Tetragonal Fe5Co2Ni from first principles

The starting structure is that of Fe5Co3 (Im-3m), with 1/3 of the Co replaced by Ni in one ordered arrangement.

Method
Structure relaxed by r2SCAN in the program VASP. Also run on that structure: BEEF-vdW (VASP). Relaxed separately: PBEsol (VASP) and the machine-learned potential PET-OMat-S.

Computing times, on virtual CPUs of a shared Intel Xeon server
Method | k-points | One run
r2SCAN (VASP) | 10×10×10 | not given
r2SCAN (GPAW) | 10×10×10 | 13 min on 8 CPUs
PBEsol (VASP) | 10×10×10 | not given
BEEF-vdW (VASP) | 10×10×10 | not given
PET-OMat-S | n/a | under 1 s on 1 CPU
PBEsol+DMFT (w2dynamics) | 12×12×12 | not given
One run is the wall time to compute the 8-atom cell from scratch, at fixed geometry with those k-points, plus any analysis of its bands, orbitals and charges, which differs between methods. DMFT's k-points and times are for primitive cells, which can have fewer atoms, and one run covers its bands and all the iterations of its loop.

r2SCAN tends to overstate a metal's moments. BEEF-vdW is a GGA with nonlocal correlation for dispersion forces, fitted with surface chemistry in mind. The density of states is a broadened average over interpolated bands, and can be 20% or more from the value at the Fermi level itself. The spins were started parallel, and another order may lie lower. The k-mesh alone can make changes of about 3% in the density of states, so its trend here is hardly resolved.

Structure
Tetragonal, I4/mmm (No. 139), with a = 5.684 Å, c = 5.688 Å
Fe 2a (0, 0, 0), 8f (1/4, 1/4, 1/4)
Co 4c (0, 1/2, 0)
Ni 2b (0, 0, 1/2)

Stability
At 0 K, PET-OMat-S finds no imaginary vibration in a supercell of 64 atoms.

Properties
Property | r2SCAN | PBEsol | PET-OMat-S | BEEF-vdW
Formation energy (eV/atom) | −0.132 | 0.007 | −0.018 | n/a
Spin moment per atom (μB) | 2.36 | 2.16 | n/a | 2.18
Volume per atom (Å³) | 11.48 | 11.02 | 11.52 | n/a
Bulk modulus (GPa) | n/a | n/a | 169 | n/a
Density of states at E_F (states/eV per atom) | 0.58 | 0.89 | n/a | 0.85

It has no band gap in r2SCAN, and the states at the Fermi level are mainly Fe d and Ni d. Dynamical mean-field theory (PBEsol+DMFT in w2dynamics; U = 7.3 eV and J = 0.88 eV on Co d; U = 6.6 eV and J = 0.82 eV on Fe d; U = 8.5 eV and J = 0.93 eV on Ni d) describes the paramagnet at 600 K. Such results depend on U and J. The paramagnet is a bad metal, in which d electrons of Fe scatter too strongly to form quasiparticles, so it has no mass enhancement. It has unscreened d moments of up to 2.3 μB.